Relaxed structures: RuNi4Al5

Films of RuNi4Al5 with (110) faces were cut to different thicknesses. Each has the bulk's composition, and bare surfaces. The in-plane lattice was held at the bulk's, and all atoms relaxed.

The (110) surface of RuNi4Al5 (P4/mmm), 4.1 Å film, relaxed in r2SCAN:
20
Lattice="14.0956 0 0 0 4.1432 0 0 0 15.0668" pbc="T T F"
Al 4.298 0 6.419
Al 7.048 0 6.389
Al 9.798 0 6.419
Al 1.444 0 6.496
Al 12.651 0 6.496
Ru 0 2.072 6.469
Ni 2.952 2.072 6.628
Ni 5.687 2.072 6.63
Ni 8.409 2.072 6.63
Ni 11.143 2.072 6.628
Ni 2.952 0 8.439
Ni 5.687 0 8.437
Ni 8.409 0 8.437
Ni 11.143 0 8.439
Ru 0 0 8.598
Al 1.444 2.072 8.571
Al 4.298 2.072 8.648
Al 9.798 2.072 8.648
Al 12.651 2.072 8.571
Al 7.048 2.072 8.678

The (110) surface of RuNi4Al5 (P4/mmm), 4.1 Å film, relaxed in PBEsol:
20
Lattice="14.1238 0 0 0 4.1334 0 0 0 15.0668" pbc="T T F"
Al 4.303 0 6.407
Al 7.062 0 6.382
Al 9.821 0 6.407
Al 1.447 0 6.475
Al 12.677 0 6.475
Ru 0 2.067 6.484
Ni 2.951 2.067 6.64
Ni 5.696 2.067 6.638
Ni 8.428 2.067 6.638
Ni 11.173 2.067 6.64
Ni 2.951 0 8.426
Ni 5.696 0 8.429
Ni 8.428 0 8.429
Ni 11.173 0 8.426
Ru 0 0 8.583
Al 1.447 2.067 8.592
Al 12.677 2.067 8.592
Al 4.303 2.067 8.659
Al 7.062 2.067 8.685
Al 9.821 2.067 8.659

The (110) surface of RuNi4Al5 (P4/mmm), 4.1 Å film, relaxed in r2SCAN+rVV10:
20
Lattice="14.0671 0 0 0 4.134 0 0 0 15.0668" pbc="T T F"
Al 4.292 0 6.405
Al 7.034 0 6.373
Al 9.775 0 6.405
Al 1.444 0 6.491
Al 12.623 0 6.491
Ru 0 2.067 6.472
Ni 2.95 2.067 6.638
Ni 5.677 2.067 6.641
Ni 8.39 2.067 6.641
Ni 11.117 2.067 6.638
Ni 2.95 0 8.429
Ni 5.677 0 8.426
Ni 8.39 0 8.426
Ni 11.117 0 8.429
Ru 0 0 8.595
Al 1.444 2.067 8.576
Al 12.623 2.067 8.576
Al 4.292 2.067 8.662
Al 7.034 2.067 8.694
Al 9.775 2.067 8.662

The (110) surface of RuNi4Al5 (P4/mmm), 6.2 Å film, relaxed in r2SCAN:
30
Lattice="14.0956 0 0 0 4.1432 0 0 0 17.1335" pbc="T T F"
Al 1.461 0 6.45
Al 12.634 0 6.45
Al 4.267 0 6.453
Al 7.048 0 6.456
Al 9.829 0 6.453
Ru 0 2.072 6.466
Ni 2.906 2.072 6.634
Ni 5.658 2.072 6.629
Ni 8.438 2.072 6.629
Ni 11.19 2.072 6.634
Ru 0 0 8.567
Ni 2.886 0 8.567
Ni 5.652 0 8.567
Ni 8.444 0 8.567
Ni 11.209 0 8.567
Al 1.409 2.072 8.567
Al 4.255 2.072 8.567
Al 7.048 2.072 8.567
Al 9.84 2.072 8.567
Al 12.687 2.072 8.567
Ni 2.906 2.072 10.5
Ni 5.658 2.072 10.505
Ni 8.438 2.072 10.505
Ni 11.19 2.072 10.5
Al 1.461 0 10.684
Al 4.267 0 10.681
Al 7.048 0 10.678
Al 9.829 0 10.681
Al 12.634 0 10.684
Ru 0 2.072 10.667

The (110) surface of RuNi4Al5 (P4/mmm), 6.2 Å film, relaxed in PBEsol:
30
Lattice="14.1238 0 0 0 4.1334 0 0 0 17.1335" pbc="T T F"
Al 1.458 0 6.441
Al 12.666 0 6.441
Al 4.269 0 6.456
Al 7.062 0 6.462
Al 9.854 0 6.456
Ru 0 2.067 6.482
Ni 2.9 2.067 6.636
Ni 5.664 2.067 6.634
Ni 8.46 2.067 6.634
Ni 11.224 2.067 6.636
Ru 0 0 8.567
Ni 2.883 0 8.567
Ni 5.657 0 8.567
Ni 8.467 0 8.567
Ni 11.241 0 8.567
Al 1.417 2.067 8.567
Al 4.259 2.067 8.567
Al 7.062 2.067 8.567
Al 9.864 2.067 8.567
Al 12.706 2.067 8.567
Ni 2.9 2.067 10.498
Ni 5.664 2.067 10.499
Ni 8.46 2.067 10.499
Ni 11.224 2.067 10.498
Al 1.458 0 10.693
Al 4.269 0 10.677
Al 7.062 0 10.671
Al 9.854 0 10.677
Al 12.666 0 10.693
Ru 0 2.067 10.652

The (110) surface of RuNi4Al5 (P4/mmm), 6.2 Å film, relaxed in r2SCAN+rVV10:
30
Lattice="14.0671 0 0 0 4.134 0 0 0 17.1335" pbc="T T F"
Al 1.459 0 6.448
Al 4.258 0 6.45
Al 9.809 0 6.45
Al 12.608 0 6.448
Al 7.034 0 6.452
Ru 0 2.067 6.469
Ni 2.899 2.067 6.638
Ni 5.647 2.067 6.632
Ni 8.421 2.067 6.632
Ni 11.168 2.067 6.638
Ru 0 0 8.567
Ni 2.881 0 8.567
Ni 5.641 0 8.567
Ni 8.426 0 8.567
Ni 11.186 0 8.567
Al 1.407 2.067 8.567
Al 4.247 2.067 8.567
Al 7.034 2.067 8.567
Al 9.82 2.067 8.567
Al 12.66 2.067 8.567
Ni 2.899 2.067 10.496
Ni 5.647 2.067 10.501
Ni 8.421 2.067 10.501
Ni 11.168 2.067 10.496
Al 1.459 0 10.685
Al 4.258 0 10.684
Al 7.034 0 10.681
Al 9.809 0 10.684
Al 12.608 0 10.685
Ru 0 2.067 10.665

The (110) surface of RuNi4Al5 (P4/mmm), 8.3 Å film, relaxed in r2SCAN:
40
Lattice="14.0956 0 0 0 4.1432 0 0 0 19.2003" pbc="T T F"
Ru 0 2.072 6.411
Al 1.472 0 6.452
Al 4.266 0 6.479
Al 7.048 0 6.476
Al 9.829 0 6.479
Al 12.624 0 6.452
Ni 2.923 2.072 6.608
Ni 5.665 2.072 6.635
Ni 8.43 2.072 6.635
Ni 11.173 2.072 6.608
Al 1.409 2.072 8.512
Al 12.687 2.072 8.512
Ru 0 0 8.566
Ni 2.868 0 8.62
Ni 5.641 0 8.607
Ni 8.455 0 8.607
Ni 11.227 0 8.62
Al 4.247 2.072 8.569
Al 7.048 2.072 8.582
Al 9.849 2.072 8.569
Al 4.247 0 10.632
Al 7.048 0 10.618
Al 9.849 0 10.632
Ru 0 2.072 10.634
Ni 2.868 2.072 10.58
Ni 5.641 2.072 10.593
Ni 8.455 2.072 10.593
Ni 11.227 2.072 10.58
Al 1.409 0 10.689
Al 12.687 0 10.689
Ni 2.923 0 12.592
Ni 5.665 0 12.565
Ni 8.43 0 12.565
Ni 11.173 0 12.592
Al 1.472 2.072 12.748
Al 4.266 2.072 12.721
Al 7.048 2.072 12.724
Al 9.829 2.072 12.721
Al 12.624 2.072 12.748
Ru 0 0 12.789

The (110) surface of RuNi4Al5 (P4/mmm), 8.3 Å film, relaxed in PBEsol:
40
Lattice="14.1238 0 0 0 4.1334 0 0 0 19.2003" pbc="T T F"
Al 1.469 0 6.438
Al 12.655 0 6.438
Ru 0 2.067 6.432
Al 4.27 0 6.482
Al 7.062 0 6.483
Al 9.853 0 6.482
Ni 2.915 2.067 6.614
Ni 5.672 2.067 6.644
Ni 8.452 2.067 6.644
Ni 11.209 2.067 6.614
Al 1.415 2.067 8.521
Al 12.709 2.067 8.521
Ru 0 0 8.57
Ni 2.865 0 8.618
Ni 5.646 0 8.609
Ni 8.477 0 8.609
Ni 11.259 0 8.618
Al 4.25 2.067 8.572
Al 7.062 2.067 8.587
Al 9.873 2.067 8.572
Al 4.25 0 10.628
Al 7.062 0 10.614
Al 9.873 0 10.628
Ru 0 2.067 10.63
Ni 2.865 2.067 10.583
Ni 5.646 2.067 10.591
Ni 8.477 2.067 10.591
Ni 11.259 2.067 10.583
Al 1.415 0 10.679
Al 12.709 0 10.679
Ni 2.915 0 12.586
Ni 5.672 0 12.556
Ni 8.452 0 12.556
Ni 11.209 0 12.586
Al 4.27 2.067 12.718
Al 7.062 2.067 12.717
Al 9.853 2.067 12.718
Ru 0 0 12.768
Al 1.469 2.067 12.762
Al 12.655 2.067 12.762

The (110) surface of RuNi4Al5 (P4/mmm), 8.3 Å film, relaxed in r2SCAN+rVV10:
40
Lattice="14.0671 0 0 0 4.134 0 0 0 19.2003" pbc="T T F"
Ru 0 2.067 6.416
Al 1.47 0 6.451
Al 4.259 0 6.477
Al 7.034 0 6.472
Al 9.808 0 6.477
Al 12.597 0 6.451
Ni 2.917 2.067 6.616
Ni 5.654 2.067 6.641
Ni 8.413 2.067 6.641
Ni 11.15 2.067 6.616
Al 1.407 2.067 8.516
Al 12.66 2.067 8.516
Ru 0 0 8.566
Ni 2.864 0 8.619
Ni 5.631 0 8.605
Ni 8.436 0 8.605
Ni 11.203 0 8.619
Al 4.239 2.067 8.573
Al 7.034 2.067 8.586
Al 9.828 2.067 8.573
Al 4.239 0 10.627
Al 7.034 0 10.615
Al 9.828 0 10.627
Ru 0 2.067 10.634
Ni 2.864 2.067 10.581
Ni 5.631 2.067 10.595
Ni 8.436 2.067 10.595
Ni 11.203 2.067 10.581
Al 1.407 0 10.684
Al 12.66 0 10.684
Ni 2.917 0 12.584
Ni 5.654 0 12.559
Ni 8.413 0 12.559
Ni 11.15 0 12.584
Al 1.47 2.067 12.749
Al 4.259 2.067 12.724
Al 7.034 2.067 12.728
Al 9.808 2.067 12.724
Al 12.597 2.067 12.749
Ru 0 0 12.784
